Relaxed structures: PtSe2

In PtSe2, a fraction x of the Pt atoms was replaced by Ti. Every composition used one cell of 6 atoms with 2 of these sites, and the atoms and the lattice relaxed.

PtSe2 (C2/m), relaxed in PBE+D3(BJ) (VASP):
{"group": "C2/m", "cell": {"a": 6.532, "b": 3.773, "c": 4.816, "beta": 90.01}, "sites": [["Pt", "2a", 0, 0, 0], ["Se", "4i", 0.1666, 0.5, 0.7343]]}

TiSe2 (C2/m), relaxed in PBE+D3(BJ) (VASP):
{"group": "C2/m", "cell": {"a": 6.033, "b": 3.48, "c": 5.861, "beta": 90.07}, "sites": [["Se", "4i", 0.1665, 0.5, 0.7348], ["Ti", "2a", 0, 0, 0]]}
